Relaxed structures: Cd5HgSe3Te3

Films of Cd5HgSe3Te3 with (010) faces were cut to different thicknesses. Each has the bulk's composition, and bare surfaces. Indices refer to the conventional cell of the ordered crystal (Cm). On the hexagonal axes of the simpler crystal in which Hg and Cd aren't told apart, (010) is of the type {11-20}. The in-plane lattice was held at the bulk's, and all atoms relaxed.

The (010) surface of Cd5HgSe3Te3 (Cm), 6.7 Å film, relaxed in PBEsol (GPAW):
12
Lattice="7.7002 -0.0003 0 -2.5641 7.2572 0 0 0 17.4775" pbc="T T F"
Te 2.556 6.41 6.247
Se 0.034 2.668 6.401
Cd 2.295 3.779 6.937
Cd 7.557 0.157 7.044
Te 4.018 2.617 8.739
Hg -0.952 3.438 8.739
Se -1.121 6.214 8.739
Cd 1.422 7.058 8.739
Cd 7.557 0.157 10.434
Cd 2.295 3.779 10.54
Se 0.034 2.668 11.076
Te 2.556 6.41 11.231

The (010) surface of Cd5HgSe3Te3 (Cm), 13.4 Å film, relaxed in PBEsol (GPAW):
24
Lattice="7.7002 -0.0003 0 -2.5641 7.2572 0 0 0 24.1601" pbc="T T F"
Te 2.573 6.409 6.124
Se -0.005 2.681 6.476
Cd 2.22 3.856 7.034
Cd 7.452 0.196 7.203
Cd 1.291 7.142 8.476
Hg -1.139 3.579 8.671
Te 3.913 2.656 8.815
Se -1.188 6.29 8.859
Te 2.649 6.33 10.824
Se 0.072 2.663 10.962
Cd 2.546 3.558 11.096
Cd -2.399 7.254 11.055
Cd -1.117 3.625 13.105
Cd 1.264 7.186 13.064
Se -1.21 6.291 13.198
Te 3.931 2.701 13.336
Se 0.094 2.661 15.301
Te 2.631 6.285 15.345
Hg -2.421 7.208 15.489
Cd 2.573 3.514 15.684
Cd 6.17 3.824 16.958
Cd 3.503 0.228 17.126
Se -1.287 6.31 17.684
Te 3.855 2.781 18.036

The (010) surface of Cd5HgSe3Te3 (Cm), 20.0 Å film, relaxed in PBEsol (GPAW):
36
Lattice="7.7002 -0.0003 0 -2.5641 7.2572 0 0 0 30.8426" pbc="T T F"
Te 2.544 6.442 6.133
Se -0.054 2.69 6.508
Cd 2.177 3.877 6.987
Cd 7.429 0.198 7.227
Cd 1.269 7.153 8.501
Te 3.891 2.673 8.74
Hg -1.145 3.578 8.736
Se -1.209 6.298 8.887
Te 2.624 6.352 10.852
Se 0.041 2.68 11.026
Cd 2.513 3.576 10.989
Cd 0.145 0.011 11.075
Cd 1.261 7.197 13.125
Te 3.932 2.709 13.196
Cd -1.125 3.638 13.214
Se -1.215 6.305 13.223
Se 0.039 2.698 15.421
Cd 2.52 3.552 15.421
Te 2.585 6.328 15.421
Hg -2.476 7.249 15.421
Te 3.932 2.709 17.647
Cd -1.125 3.638 17.629
Se -1.215 6.305 17.619
Cd 1.261 7.197 17.718
Cd 0.145 0.011 19.767
Se 0.041 2.68 19.817
Cd 2.513 3.576 19.854
Te 2.624 6.352 19.991
Se -1.209 6.298 21.956
Te 3.891 2.673 22.103
Hg -1.145 3.578 22.107
Cd 1.269 7.153 22.341
Cd 7.429 0.198 23.615
Cd 2.177 3.877 23.855
Se -0.054 2.69 24.335
Te 2.544 6.442 24.71
